Computed properties of AuGaSe2 (Pna21)

The starting structure is a calculated one from the Open Quantum Materials Database.

How was it computed?
HSE06: hybrid DFT (VASP), gave the structure
r2SCAN: meta-GGA DFT (VASP), relaxed for itself
SevenNet-0+D3(BJ): machine-learned potential, relaxed for itself

Computing times, on virtual CPUs of a shared Intel Xeon server
Method | k-points | One run
HSE06 (VASP) | 3×2×3 | 22 min on 16 CPUs
r2SCAN (VASP) | 4×3×4 | 4.1 min on 6 CPUs
SevenNet-0+D3(BJ) | n/a | under 1 s on 1 CPU
One run is the wall time to compute the 16-atom cell from scratch, at fixed geometry with those k-points, plus any analysis of its bands, orbitals and charges, which differs between methods. Semilocal runs correct the energies, forces and stresses of HSE06 (VASP) for a coarse k-mesh, and a single run's time leaves them out.

The HSE06 k-mesh is coarse, which can put its gap about 0.05 eV off.

What does the calculation predict?
Property | HSE06 | r2SCAN | SevenNet-0+D3(BJ)
Band gap (eV) | 2.18 | 1.61 | n/a
Formation energy (eV/atom) | −0.440 | −0.415 | −0.313
Volume per atom (Å³) | 25.56 | 25.21 | 24.16
Harmonic-mean electron mass (m_e) | n/a | 0.305 | n/a

In HSE06 the conduction edge is mainly Ga s, Se p and Au d. PBEsol in the program GPAW disagrees on the band gap, giving 1.06 eV.

What is known of its stability?
At 0 K, PBEsol in the program GPAW finds no imaginary vibration at the zone centre, though SevenNet-0+D3(BJ) finds it unstable, with imaginary vibration at the zone centre (down to 26i cm⁻¹).

Where are the atoms?
The crystal is orthorhombic (Pna21). Its primitive cell in POSCAR format:
AuGaSe2
1.0
6.8024 0 0
0 8.8478 0
0 0 6.7953
Ga Se Au
4 8 4
Direct
0.0551 0.6329 0.0647
0.9449 0.3671 0.5647
0.4449 0.1329 0.5647
0.5551 0.8671 0.0647
0.0933 0.5923 0.7055
0.9067 0.4077 0.2055
0.4067 0.0923 0.2055
0.5933 0.9077 0.7055
0.0952 0.1276 0.6466
0.9048 0.8724 0.1466
0.4048 0.6276 0.1466
0.5952 0.3724 0.6466
0.0669 0.2294 0.982
0.9331 0.7706 0.482
0.4331 0.7294 0.482
0.5669 0.2706 0.982